Relaxed structures: Sc2O3

In Sc2O3, one Sc atom in 16 (site 2 of 2) was replaced by Y or Sn. All runs used one cell of 40 atoms, in which the atoms and the lattice relaxed.

Sc2O3 (Ia-3), relaxed in HSE06:
{"group": "Ia-3", "cell": {"a": 9.824}, "sites": [["O", "48e", 0.1088, 0.1544, 0.6186], ["Sc", "8b", 0.25, 0.25, 0.25], ["Sc", "24d", 0, 0.25, 0.464]]}

Sc2O3 (Ia-3), relaxed in r2SCAN+rVV10:
{"group": "Ia-3", "cell": {"a": 9.814}, "sites": [["O", "48e", 0.1083, 0.1546, 0.6189], ["Sc", "8b", 0.25, 0.25, 0.25], ["Sc", "24d", 0, 0.25, 0.4642]]}

Y substituting for Sc (site 2 of 2) in Sc2O3 (Ia-3), 1 in 16, relaxed in HSE06:
{"group": "C2", "cell": {"a": 13.92, "b": 9.879, "c": 9.868, "beta": 134.82}, "sites": [["O", "4c", 0.1086, 0.1185, 0.5135], ["O", "4c", 0.1087, 0.6184, 0.7036], ["O", "4c", 0.109, 0.882, 0.0136], ["O", "4c", 0.1151, 0.3742, 0.217], ["O", "4c", 0.1155, 0.8467, 0.4756], ["O", "4c", 0.1178, 0.3472, 0.7595], ["O", "4c", 0.1184, 0.1554, 0.9789], ["O", "4c", 0.123, 0.6565, 0.2705], ["O", "4c", 0.1533, 0.1055, 0.2847], ["O", "4c", 0.1538, 0.3911, 0.5239], ["O", "4c", 0.1565, 0.8911, 0.7874], ["O", "4c", 0.1611, 0.6158, 0.0252], ["Sc", "2a", 0, 0.0362, 0], ["Sc", "2b", 0, 0.4645, 0.5], ["Sc", "2b", 0, 0.9638, 0.5], ["Sc", "4c", 0.036, 0.2476, 0.2879], ["Sc", "4c", 0.0377, 0.7521, 0.7861], ["Sc", "4c", 0.2475, 0.9988, 0.5312], ["Sc", "4c", 0.2478, 0.7473, 0.7457], ["Sc", "4c", 0.2479, 0.252, 0.7477], ["Sc", "4c", 0.2488, 0.0009, 0.0362], ["Y", "2a", 0, 0.5332, 0]]}

Y substituting for Sc (site 2 of 2) in Sc2O3 (Ia-3), 1 in 16, relaxed in PBEsol:
{"group": "C2", "cell": {"a": 13.867, "b": 9.842, "c": 9.832, "beta": 134.81}, "sites": [["O", "4c", 0.1082, 0.6186, 0.7032], ["O", "4c", 0.1083, 0.1188, 0.5134], ["O", "4c", 0.1086, 0.8817, 0.0133], ["O", "4c", 0.1148, 0.374, 0.2168], ["O", "4c", 0.1158, 0.8466, 0.4756], ["O", "4c", 0.1182, 0.3472, 0.7602], ["O", "4c", 0.1188, 0.1555, 0.979], ["O", "4c", 0.1233, 0.6566, 0.2712], ["O", "4c", 0.1533, 0.1053, 0.2844], ["O", "4c", 0.1537, 0.3914, 0.524], ["O", "4c", 0.1566, 0.8914, 0.7872], ["O", "4c", 0.1613, 0.6155, 0.0257], ["Sc", "2a", 0, 0.0366, 0], ["Sc", "2b", 0, 0.4641, 0.5], ["Sc", "2b", 0, 0.9634, 0.5], ["Sc", "4c", 0.0362, 0.2475, 0.2883], ["Sc", "4c", 0.038, 0.7522, 0.7865], ["Sc", "4c", 0.2475, 0.9988, 0.5316], ["Sc", "4c", 0.2477, 0.7472, 0.7455], ["Sc", "4c", 0.248, 0.2521, 0.7477], ["Sc", "4c", 0.2489, 0.0009, 0.0366], ["Y", "2a", 0, 0.5334, 0]]}

Y substituting for Sc (site 2 of 2) in Sc2O3 (Ia-3), 1 in 16, relaxed in r2SCAN:
{"group": "C2", "cell": {"a": 13.935, "b": 9.892, "c": 9.88, "beta": 134.81}, "sites": [["O", "4c", 0.1083, 0.6186, 0.7032], ["O", "4c", 0.1083, 0.1187, 0.5134], ["O", "4c", 0.1087, 0.8818, 0.0134], ["O", "4c", 0.1148, 0.3739, 0.2168], ["O", "4c", 0.1157, 0.8466, 0.4755], ["O", "4c", 0.118, 0.3471, 0.7601], ["O", "4c", 0.1186, 0.1555, 0.9789], ["O", "4c", 0.1232, 0.6566, 0.2711], ["O", "4c", 0.1534, 0.1052, 0.2845], ["O", "4c", 0.1538, 0.3914, 0.5241], ["O", "4c", 0.1567, 0.8914, 0.7874], ["O", "4c", 0.1615, 0.6157, 0.0257], ["Sc", "2a", 0, 0.0361, 0], ["Sc", "2b", 0, 0.4646, 0.5], ["Sc", "2b", 0, 0.9638, 0.5], ["Sc", "4c", 0.0358, 0.2475, 0.2878], ["Sc", "4c", 0.0376, 0.7522, 0.786], ["Sc", "4c", 0.2475, 0.9988, 0.5311], ["Sc", "4c", 0.2477, 0.7472, 0.7456], ["Sc", "4c", 0.2479, 0.2521, 0.7477], ["Sc", "4c", 0.2488, 0.0009, 0.0361], ["Y", "2a", 0, 0.5331, 0]]}

Y substituting for Sc (site 2 of 2) in Sc2O3 (Ia-3), 1 in 16, relaxed in r2SCAN+rVV10:
{"group": "C2", "cell": {"a": 13.904, "b": 9.87, "c": 9.858, "beta": 134.81}, "sites": [["O", "4c", 0.1081, 0.6186, 0.7029], ["O", "4c", 0.1082, 0.1188, 0.5134], ["O", "4c", 0.1085, 0.8817, 0.0133], ["O", "4c", 0.1147, 0.3738, 0.2165], ["O", "4c", 0.1158, 0.8465, 0.4754], ["O", "4c", 0.1182, 0.3471, 0.7604], ["O", "4c", 0.1188, 0.1556, 0.9788], ["O", "4c", 0.1233, 0.6567, 0.2715], ["O", "4c", 0.1534, 0.105, 0.2845], ["O", "4c", 0.1539, 0.3916, 0.5242], ["O", "4c", 0.1568, 0.8916, 0.7873], ["O", "4c", 0.1616, 0.6155, 0.0259], ["Sc", "2a", 0, 0.0361, 0], ["Sc", "2b", 0, 0.4647, 0.5], ["Sc", "2b", 0, 0.9639, 0.5], ["Sc", "4c", 0.0357, 0.2474, 0.2877], ["Sc", "4c", 0.0375, 0.7522, 0.786], ["Sc", "4c", 0.2475, 0.9987, 0.5311], ["Sc", "4c", 0.2477, 0.7472, 0.7455], ["Sc", "4c", 0.248, 0.2521, 0.7477], ["Sc", "4c", 0.2488, 0.0009, 0.0361], ["Y", "2a", 0, 0.533, 0]]}

Sn substituting for Sc (site 2 of 2) in Sc2O3 (Ia-3), 1 in 16, spin-polarized, relaxed in HSE06:
{"group": "C2", "cell": {"a": 13.936, "b": 9.873, "c": 9.866, "beta": 134.91}, "sites": [["O", "4c", 0.1086, 0.1185, 0.5131], ["O", "4c", 0.1088, 0.6183, 0.7039], ["O", "4c", 0.1089, 0.8821, 0.0135], ["O", "4c", 0.1143, 0.3758, 0.2151], ["O", "4c", 0.116, 0.8464, 0.4759], ["O", "4c", 0.118, 0.3468, 0.7591], ["O", "4c", 0.1184, 0.1551, 0.9787], ["O", "4c", 0.122, 0.6565, 0.2684], ["O", "4c", 0.1534, 0.1067, 0.2848], ["O", "4c", 0.1537, 0.3914, 0.5233], ["O", "4c", 0.1557, 0.8907, 0.7869], ["O", "4c", 0.1618, 0.6149, 0.0262], ["Sc", "2a", 0, 0.0364, 0], ["Sc", "2b", 0, 0.4644, 0.5], ["Sc", "2b", 0, 0.9638, 0.5], ["Sc", "4c", 0.0353, 0.248, 0.2875], ["Sc", "4c", 0.0377, 0.7518, 0.7867], ["Sc", "4c", 0.2474, 0.999, 0.5313], ["Sc", "4c", 0.2478, 0.7476, 0.7468], ["Sc", "4c", 0.2486, 0.2519, 0.7482], ["Sc", "4c", 0.249, 0.0002, 0.0363], ["Sn", "2a", 0, 0.5319, 0]]}

Sn substituting for Sc (site 2 of 2) in Sc2O3 (Ia-3), 1 in 16, spin-polarized, relaxed in PBEsol:
{"group": "C2", "cell": {"a": 13.89, "b": 9.838, "c": 9.833, "beta": 134.91}, "sites": [["O", "4c", 0.1083, 0.1188, 0.5131], ["O", "4c", 0.1085, 0.6186, 0.7035], ["O", "4c", 0.1085, 0.8817, 0.0131], ["O", "4c", 0.1141, 0.3755, 0.2151], ["O", "4c", 0.1163, 0.8463, 0.4758], ["O", "4c", 0.1184, 0.3468, 0.7599], ["O", "4c", 0.1188, 0.1552, 0.9787], ["O", "4c", 0.1223, 0.6566, 0.2691], ["O", "4c", 0.1534, 0.1065, 0.2844], ["O", "4c", 0.1536, 0.3918, 0.5235], ["O", "4c", 0.1559, 0.8911, 0.7867], ["O", "4c", 0.1621, 0.6143, 0.0268], ["Sc", "2a", 0, 0.0368, 0], ["Sc", "2b", 0, 0.4641, 0.5], ["Sc", "2b", 0, 0.9634, 0.5], ["Sc", "4c", 0.0356, 0.2478, 0.288], ["Sc", "4c", 0.0382, 0.752, 0.787], ["Sc", "4c", 0.2472, 0.999, 0.5313], ["Sc", "4c", 0.2477, 0.7475, 0.7467], ["Sc", "4c", 0.2484, 0.252, 0.7481], ["Sc", "4c", 0.2489, 0.0002, 0.0367], ["Sn", "2a", 0, 0.5323, 0]]}

Sn substituting for Sc (site 2 of 2) in Sc2O3 (Ia-3), 1 in 16, spin-polarized, relaxed in r2SCAN:
{"group": "C2", "cell": {"a": 13.951, "b": 9.884, "c": 9.876, "beta": 134.9}, "sites": [["O", "4c", 0.1084, 0.1187, 0.5131], ["O", "4c", 0.1085, 0.6186, 0.7035], ["O", "4c", 0.1086, 0.8819, 0.0132], ["O", "4c", 0.1137, 0.3759, 0.2141], ["O", "4c", 0.1163, 0.8462, 0.4758], ["O", "4c", 0.1183, 0.3468, 0.7598], ["O", "4c", 0.1187, 0.1552, 0.9785], ["O", "4c", 0.1219, 0.6563, 0.2681], ["O", "4c", 0.1535, 0.1066, 0.2846], ["O", "4c", 0.1538, 0.3917, 0.5235], ["O", "4c", 0.1559, 0.8911, 0.7868], ["O", "4c", 0.1614, 0.6142, 0.0263], ["Sc", "2a", 0, 0.0364, 0], ["Sc", "2b", 0, 0.4645, 0.5], ["Sc", "2b", 0, 0.9639, 0.5], ["Sc", "4c", 0.0353, 0.248, 0.2874], ["Sc", "4c", 0.0376, 0.7518, 0.7866], ["Sc", "4c", 0.2475, 0.999, 0.5313], ["Sc", "4c", 0.2478, 0.7476, 0.7469], ["Sc", "4c", 0.2486, 0.2519, 0.7482], ["Sc", "4c", 0.249, 0.0002, 0.0361], ["Sn", "2a", 0, 0.5319, 0]]}

Sn substituting for Sc (site 2 of 2) in Sc2O3 (Ia-3), 1 in 16, spin-polarized, relaxed in r2SCAN+rVV10:
{"group": "C2", "cell": {"a": 13.917, "b": 9.861, "c": 9.852, "beta": 134.9}, "sites": [["O", "4c", 0.1082, 0.6187, 0.7033], ["O", "4c", 0.1082, 0.1188, 0.5132], ["O", "4c", 0.1084, 0.8818, 0.0131], ["O", "4c", 0.1135, 0.3759, 0.2139], ["O", "4c", 0.1164, 0.8461, 0.4757], ["O", "4c", 0.1184, 0.3468, 0.7601], ["O", "4c", 0.1188, 0.1553, 0.9785], ["O", "4c", 0.1218, 0.6563, 0.2682], ["O", "4c", 0.1536, 0.1064, 0.2846], ["O", "4c", 0.1538, 0.3919, 0.5236], ["O", "4c", 0.156, 0.8914, 0.7868], ["O", "4c", 0.1613, 0.6139, 0.0265], ["Sc", "2a", 0, 0.0363, 0], ["Sc", "2b", 0, 0.4646, 0.5], ["Sc", "2b", 0, 0.964, 0.5], ["Sc", "4c", 0.0352, 0.2479, 0.2874], ["Sc", "4c", 0.0375, 0.7518, 0.7865], ["Sc", "4c", 0.2475, 0.999, 0.5313], ["Sc", "4c", 0.2478, 0.7476, 0.7468], ["Sc", "4c", 0.2486, 0.2519, 0.7483], ["Sc", "4c", 0.249, 0.0002, 0.036], ["Sn", "2a", 0, 0.5317, 0]]}
